Relaxed structures: ScAlN2

In ScAlN2, one Al atom in 8 (site 1 of 3) was replaced by Si, Zn or Hg. All runs used one cell of 32 atoms, in which the atoms and the lattice relaxed.

ScAlN2 (P2/m), relaxed in r2SCAN+SOC:
{"group": "P2/m", "cell": {"a": 5.267, "b": 3.035, "c": 10.066, "beta": 99.67}, "sites": [["Al", "1d", 0.5, 0, 0], ["Al", "1h", 0.5, 0.5, 0.5], ["Al", "2m", 0.2527, 0, 0.2535], ["N", "2m", 0.1274, 0, 0.8735], ["N", "2m", 0.3934, 0, 0.6199], ["N", "2n", 0.144, 0.5, 0.3707], ["N", "2n", 0.3772, 0.5, 0.1236], ["Sc", "1b", 0, 0.5, 0], ["Sc", "1c", 0, 0, 0.5], ["Sc", "2n", 0.2574, 0.5, 0.7499]]}

ScAlN2 (P2/m), relaxed in HSE06:
{"group": "P2/m", "cell": {"a": 5.252, "b": 3.029, "c": 10.044, "beta": 99.67}, "sites": [["Al", "1d", 0.5, 0, 0], ["Al", "1h", 0.5, 0.5, 0.5], ["Al", "2m", 0.2526, 0, 0.2535], ["N", "2m", 0.128, 0, 0.8737], ["N", "2m", 0.3929, 0, 0.6201], ["N", "2n", 0.1431, 0.5, 0.3709], ["N", "2n", 0.3767, 0.5, 0.1238], ["Sc", "1b", 0, 0.5, 0], ["Sc", "1c", 0, 0, 0.5], ["Sc", "2n", 0.2578, 0.5, 0.7501]]}

Si substituting for Al (site 1 of 3) in ScAlN2 (P2/m), 1 in 8, relaxed in r2SCAN:
32
Lattice="0 -6.0399 0 5.3094 -3.0199 0.0203 -1.7313 -3.0199 9.975" pbc="T T T"
Al 2.448 -6.04 0.335
N 4.212 -6.04 1.126
N 4.313 -3.02 1.201
N 1.721 -4.5 1.335
N 1.721 -1.54 1.335
Sc 3.557 -7.556 2.509
Sc 3.557 -4.524 2.509
Al 0.938 -6.04 2.635
Al 1.027 -3.02 2.579
N 0.128 -7.547 3.693
N 0.128 -4.532 3.693
N 2.564 -6.04 3.821
N 2.583 -3.02 3.839
Sc 4.435 -9.06 5.036
Al 1.788 -7.562 4.975
Al 1.788 -4.517 4.975
Sc -0.85 -3.02 4.98
N 1.021 -9.06 6.169
N 1.042 -6.04 6.162
N 3.434 -7.492 6.323
N 3.434 -4.588 6.323
Si 2.461 -6.04 7.303
Al 2.618 -9.06 7.439
Sc 0.05 -7.582 7.532
Sc 0.05 -4.497 7.532
N 1.956 -7.366 8.506
N 1.956 -4.714 8.506
N -0.757 -6.04 8.765
N -0.536 -9.06 8.912
Al 0.944 -6.04 9.946
Sc 3.547 -10.569 9.965
Sc 3.547 -7.55 9.965

Si substituting for Al (site 1 of 3) in ScAlN2 (P2/m), 1 in 8, relaxed in PBEsol:
32
Lattice="0 -6.0319 0 5.2686 -3.016 0.0209 -1.7166 -3.016 9.9067" pbc="T T T"
Al 2.498 -6.032 0.258
N 4.245 -6.032 1.159
N 1.75 -4.475 1.277
N 4.374 -3.016 1.258
N 1.75 -1.557 1.277
Sc 3.52 -7.542 2.505
Sc 3.52 -4.522 2.505
Al 0.981 -3.016 2.529
Al 0.878 -6.032 2.56
N 0.119 -7.539 3.672
N 0.119 -4.524 3.672
N 2.538 -6.032 3.782
N 2.562 -3.016 3.808
Al 1.766 -7.55 4.939
Al 1.766 -4.514 4.939
Sc -0.847 -3.016 4.944
Sc 4.394 -9.048 5.002
N 1.004 -9.048 6.14
N 1.023 -6.032 6.135
N 3.398 -7.475 6.291
N 3.398 -4.589 6.291
Si 2.461 -6.032 7.279
Al 2.636 -9.048 7.431
Sc 0.046 -7.571 7.463
Sc 0.046 -4.493 7.463
N 1.909 -7.354 8.504
N 1.909 -4.71 8.504
N -0.824 -6.032 8.654
N -0.564 -9.048 8.82
Sc 3.539 -10.559 9.906
Sc 3.539 -7.537 9.906
Al 0.935 -6.032 9.895

Si substituting for Al (site 1 of 3) in ScAlN2 (P2/m), 1 in 8, relaxed in r2SCAN+SOC:
32
Lattice="0 -6.0401 0 5.3092 -3.0201 0.0205 -1.731 -3.0201 9.9741" pbc="T T T"
Al 2.448 -6.04 0.335
N 4.212 -6.04 1.126
N 4.313 -3.02 1.2
N 1.721 -4.5 1.335
N 1.721 -1.54 1.335
Sc 3.556 -7.556 2.509
Sc 3.556 -4.525 2.509
Al 0.938 -6.04 2.634
Al 1.028 -3.02 2.578
N 0.128 -7.548 3.692
N 0.128 -4.533 3.692
N 2.563 -6.04 3.821
N 2.583 -3.02 3.839
Sc 4.435 -9.06 5.036
Al 1.788 -7.563 4.974
Al 1.788 -4.518 4.974
Sc -0.85 -3.02 4.98
N 1.021 -9.06 6.169
N 1.042 -6.04 6.162
N 3.434 -7.492 6.322
N 3.434 -4.588 6.322
Si 2.461 -6.04 7.303
Al 2.62 -9.06 7.439
Sc 0.05 -7.583 7.531
Sc 0.05 -4.498 7.531
N 1.957 -7.366 8.505
N 1.957 -4.715 8.505
N -0.759 -6.04 8.762
N -0.534 -9.06 8.911
Al 0.947 -6.04 9.946
Sc 3.547 -10.569 9.964
Sc 3.547 -7.551 9.964

Si substituting for Al (site 1 of 3) in ScAlN2 (P2/m), 1 in 8, relaxed in HSE06:
32
Lattice="0 -6.029 0 5.2882 -3.0145 0.0224 -1.7204 -3.0145 9.9293" pbc="T T T"
Al 2.463 -6.029 0.304
N 4.215 -6.029 1.135
N 4.339 -3.015 1.227
N 1.731 -4.482 1.309
N 1.731 -1.547 1.309
Sc 3.534 -7.54 2.5
Sc 3.534 -4.519 2.5
Al 0.91 -6.029 2.6
Al 1.013 -3.015 2.56
N 0.124 -7.535 3.68
N 0.124 -4.523 3.68
N 2.551 -6.029 3.798
N 2.576 -3.015 3.821
Sc 4.415 -9.044 5.013
Al 1.779 -7.548 4.952
Al 1.779 -4.51 4.952
Sc -0.848 -3.015 4.957
N 1.016 -9.044 6.148
N 1.033 -6.029 6.143
N 3.419 -7.472 6.301
N 3.419 -4.586 6.301
Si 2.46 -6.029 7.279
Al 2.627 -9.044 7.424
Sc 0.056 -7.567 7.493
Sc 0.056 -4.491 7.493
N 1.94 -7.349 8.49
N 1.94 -4.709 8.49
N -0.78 -6.029 8.701
N -0.543 -9.044 8.859
Sc 3.546 -10.551 9.925
Sc 3.546 -7.536 9.925
Al 0.948 -6.029 9.907

Zn substituting for Al (site 1 of 3) in ScAlN2 (P2/m), 1 in 8, relaxed in r2SCAN:
32
Lattice="0 -6.0991 0 5.2739 -3.0495 0.0179 -1.7243 -3.0495 9.966" pbc="T T T"
Al 2.657 -3.05 0.01
N 4.411 -6.099 1.304
N 1.761 -4.565 1.265
N 4.382 -3.05 1.274
N 1.761 -1.534 1.265
Sc 3.484 -7.622 2.505
Al 0.897 -6.099 2.52
Sc 3.484 -4.577 2.505
Al 0.883 -3.05 2.514
N 0.117 -7.632 3.686
N 0.117 -4.566 3.686
N 2.541 -6.099 3.793
N 2.528 -3.05 3.781
Al 1.769 -7.624 4.989
Sc -0.854 -6.099 4.955
Sc 4.384 -6.099 5.026
Al 1.769 -4.574 4.989
N 0.951 -6.099 6.123
N 3.453 -10.613 6.232
N 1.002 -9.149 6.19
N 3.453 -7.685 6.232
Al 2.684 -9.149 7.426
Sc 0.088 -7.617 7.477
Zn 2.686 -6.099 7.47
Sc 0.088 -4.581 7.477
N -0.854 -6.099 8.689
N 1.725 -10.622 8.834
N -0.746 -9.149 8.782
N 1.725 -7.675 8.834
Sc 3.545 -10.677 9.966
Al 0.907 -9.149 9.961
Sc 3.545 -7.62 9.966

Zn substituting for Al (site 1 of 3) in ScAlN2 (P2/m), 1 in 8, relaxed in PBEsol:
32
Lattice="0 -6.0795 0 5.2513 -3.0397 0.0252 -1.7031 -3.0397 9.9321" pbc="T T T"
N 4.392 -6.079 1.302
N 1.754 -4.551 1.263
N 4.367 -3.04 1.275
N 1.754 -1.528 1.263
Sc 3.472 -7.597 2.507
Al 0.89 -6.079 2.501
Sc 3.472 -4.562 2.507
Al 0.879 -3.04 2.499
N 0.113 -7.608 3.676
N 0.113 -4.551 3.676
N 2.542 -6.079 3.783
N 2.53 -3.04 3.771
Sc -0.844 -6.079 4.94
Al 1.768 -7.601 4.976
Sc 4.368 -6.079 5.017
Al 1.768 -4.558 4.976
N 0.951 -6.079 6.11
N 3.453 -10.579 6.221
N 0.997 -9.119 6.171
N 3.453 -7.659 6.221
Al 2.677 -9.119 7.429
Sc 0.098 -7.593 7.446
Sc 0.098 -4.566 7.446
Zn 2.689 -6.079 7.455
N -0.823 -6.079 8.671
N 1.739 -10.58 8.798
N -0.73 -9.119 8.754
N 1.739 -7.658 8.798
Sc 3.543 -10.645 9.937
Al 0.917 -9.119 9.943
Sc 3.543 -7.594 9.937
Al 0.933 -6.079 9.939

Zn substituting for Al (site 1 of 3) in ScAlN2 (P2/m), 1 in 8, relaxed in r2SCAN+SOC:
32
Lattice="0 -6.0987 0 5.274 -3.0493 0.0184 -1.7235 -3.0493 9.9656" pbc="T T T"
N 4.414 -6.099 1.306
N 1.761 -4.566 1.266
N 4.383 -3.049 1.276
N 1.761 -1.532 1.266
Sc 3.484 -7.621 2.505
Al 0.897 -6.099 2.516
Sc 3.484 -4.577 2.505
Al 0.883 -3.049 2.515
N 0.119 -7.631 3.686
N 0.119 -4.566 3.686
N 2.543 -6.099 3.794
N 2.53 -3.049 3.781
Al 1.771 -7.624 4.989
Sc -0.851 -6.099 4.954
Sc 4.384 -6.099 5.026
Al 1.771 -4.573 4.989
N 0.953 -6.099 6.124
N 3.454 -10.612 6.233
N 1.003 -9.148 6.19
N 3.454 -7.684 6.233
Al 2.686 -9.148 7.426
Sc 0.088 -7.617 7.476
Zn 2.685 -6.099 7.469
Sc 0.088 -4.58 7.476
N -0.852 -6.099 8.69
N 1.725 -10.621 8.835
N -0.747 -9.148 8.781
N 1.725 -7.675 8.835
Sc 3.545 -10.676 9.966
Al 0.904 -9.148 9.96
Sc 3.545 -7.62 9.966
Al 0.929 -6.099 9.973

Zn substituting for Al (site 1 of 3) in ScAlN2 (P2/m), 1 in 8, relaxed in HSE06:
32
Lattice="0 -6.087 0 5.2583 -3.0435 0.0173 -1.7204 -3.0435 9.9546" pbc="T T T"
N 4.399 -6.087 1.303
N 1.756 -4.556 1.262
N 4.374 -3.043 1.276
N 1.756 -1.531 1.262
Sc 3.472 -7.606 2.5
Al 0.893 -6.087 2.516
Sc 3.472 -4.568 2.5
Al 0.881 -3.043 2.513
N 0.114 -7.617 3.684
N 0.114 -4.557 3.684
N 2.538 -6.087 3.785
N 2.525 -3.043 3.772
Sc -0.851 -6.087 4.949
Al 1.766 -7.608 4.986
Sc 4.372 -6.087 5.018
Al 1.766 -4.566 4.986
N 0.944 -6.087 6.119
N 3.448 -10.591 6.221
N 0.995 -9.13 6.184
N 3.448 -7.67 6.221
Al 2.673 -9.13 7.415
Sc 0.084 -7.603 7.468
Zn 2.672 -6.087 7.466
Sc 0.084 -4.571 7.468
N -0.85 -6.087 8.682
N 1.718 -10.6 8.823
N -0.749 -9.13 8.769
N 1.718 -7.661 8.823
Al 0.902 -9.13 9.949
Sc 3.532 -10.655 9.957
Sc 3.532 -7.606 9.957
Al 0.92 -6.087 9.96

Hg substituting for Al (site 1 of 3) in ScAlN2 (P2/m), 1 in 8, relaxed in r2SCAN:
32
Lattice="0 -6.1752 0 5.2836 -3.0876 -0.0646 -1.8842 -3.0876 10.1953" pbc="T T T"
Al 2.617 -6.175 0.058
Al 2.693 -3.088 0.164
N 4.402 -9.263 1.289
N 4.381 -6.175 1.268
N 1.697 -4.609 1.306
N 1.697 -1.566 1.306
Sc 3.47 -7.707 2.515
Al 0.851 -6.175 2.521
Sc 3.47 -4.644 2.515
Al 0.851 -3.088 2.563
N 0.102 -7.742 3.761
N 2.516 -6.175 3.802
N 0.102 -4.608 3.761
N 2.506 -3.088 3.786
Al 1.761 -7.715 4.973
Sc -0.817 -6.175 4.979
Al 1.761 -4.635 4.973
Sc -0.891 -3.088 5.106
N 3.439 -10.711 6.133
N 3.439 -7.814 6.133
N 0.897 -6.175 6.217
N 0.965 -9.263 6.366
Al 2.748 -9.263 7.186
Sc -0.015 -7.71 7.685
Hg 2.558 -6.175 7.652
Sc -0.015 -4.64 7.685
N -1.271 -6.175 8.706
N -0.916 -9.263 8.975
N 1.362 -7.677 9.241
N 1.362 -4.674 9.241
Sc 3.334 -10.78 10.112
Sc 3.334 -7.746 10.112

Hg substituting for Al (site 1 of 3) in ScAlN2 (P2/m), 1 in 8, relaxed in PBEsol:
32
Lattice="0 -6.1489 0 5.2645 -3.0745 -0.0427 -1.836 -3.0745 10.1237" pbc="T T T"
Al 2.616 -6.149 0.072
Al 2.661 -3.074 0.135
N 4.388 -9.223 1.284
N 4.378 -6.149 1.276
N 1.704 -4.594 1.294
N 1.704 -1.555 1.294
Sc 3.463 -7.678 2.513
Al 0.854 -6.149 2.511
Sc 3.463 -4.62 2.513
Al 0.848 -3.074 2.541
N 0.101 -7.709 3.738
N 0.101 -4.589 3.738
N 2.525 -6.149 3.79
N 2.513 -3.074 3.774
Al 1.759 -7.693 4.964
Sc -0.81 -6.149 4.955
Al 1.759 -4.605 4.964
Sc -0.891 -3.074 5.07
N 3.446 -10.66 6.134
N 3.446 -7.786 6.134
N 0.908 -6.149 6.181
N 0.971 -9.223 6.313
Al 2.739 -9.223 7.231
Sc 0.019 -7.678 7.62
Hg 2.591 -6.149 7.616
Sc 0.019 -4.62 7.62
N -1.173 -6.149 8.683
N -0.855 -9.223 8.916
N 1.431 -7.665 9.146
N 1.431 -4.632 9.146
Sc 3.374 -10.741 10.064
Sc 3.374 -7.705 10.064

Hg substituting for Al (site 1 of 3) in ScAlN2 (P2/m), 1 in 8, relaxed in r2SCAN+SOC:
32
Lattice="0 -6.1753 0 5.2823 -3.0876 -0.0661 -1.8865 -3.0876 10.1943" pbc="T T T"
Al 2.616 -6.175 0.058
Al 2.69 -3.088 0.162
N 4.4 -9.263 1.288
N 4.379 -6.175 1.267
N 1.696 -4.61 1.305
N 1.696 -1.565 1.305
Sc 3.468 -7.707 2.513
Al 0.85 -6.175 2.52
Sc 3.468 -4.643 2.513
Al 0.85 -3.088 2.562
N 0.102 -7.742 3.762
N 2.514 -6.175 3.801
N 0.102 -4.608 3.762
N 2.504 -3.088 3.785
Al 1.76 -7.717 4.971
Sc -0.817 -6.175 4.979
Al 1.76 -4.634 4.971
Sc -0.892 -3.088 5.107
N 3.436 -10.711 6.131
N 3.436 -7.815 6.131
N 0.899 -6.175 6.218
N 0.963 -9.263 6.365
Al 2.745 -9.263 7.187
Hg 2.557 -6.175 7.648
Sc -0.016 -7.71 7.684
Sc -0.016 -4.64 7.684
N -1.271 -6.175 8.706
N -0.923 -9.263 8.971
N 1.359 -7.678 9.24
N 1.359 -4.673 9.24
Sc 3.33 -10.78 10.108
Sc 3.33 -7.746 10.108

Hg substituting for Al (site 1 of 3) in ScAlN2 (P2/m), 1 in 8, relaxed in HSE06:
32
Lattice="0 -6.1598 0 5.2705 -3.0799 -0.0555 -1.8624 -3.0799 10.1527" pbc="T T T"
Al 2.621 -6.16 0.065
Al 2.681 -3.08 0.144
N 4.392 -9.24 1.286
N 4.372 -6.16 1.272
N 1.703 -4.599 1.294
N 1.703 -1.56 1.294
Sc 3.46 -7.69 2.508
Al 0.854 -6.16 2.521
Sc 3.46 -4.63 2.508
Al 0.854 -3.08 2.558
N 0.101 -7.722 3.751
N 2.515 -6.16 3.794
N 0.101 -4.598 3.751
N 2.508 -3.08 3.775
Al 1.757 -7.7 4.966
Sc -0.823 -6.16 4.965
Al 1.757 -4.619 4.966
Sc -0.888 -3.08 5.08
N 3.441 -10.687 6.13
N 3.441 -7.792 6.13
N 0.897 -6.16 6.202
N 0.969 -9.24 6.335
Al 2.74 -9.24 7.197
Sc -0.006 -7.691 7.647
Hg 2.563 -6.16 7.622
Sc -0.006 -4.629 7.647
N -1.227 -6.16 8.688
N -0.905 -9.24 8.932
N 1.394 -7.669 9.177
N 1.394 -4.651 9.177
Sc 3.352 -10.754 10.087
Sc 3.352 -7.725 10.087
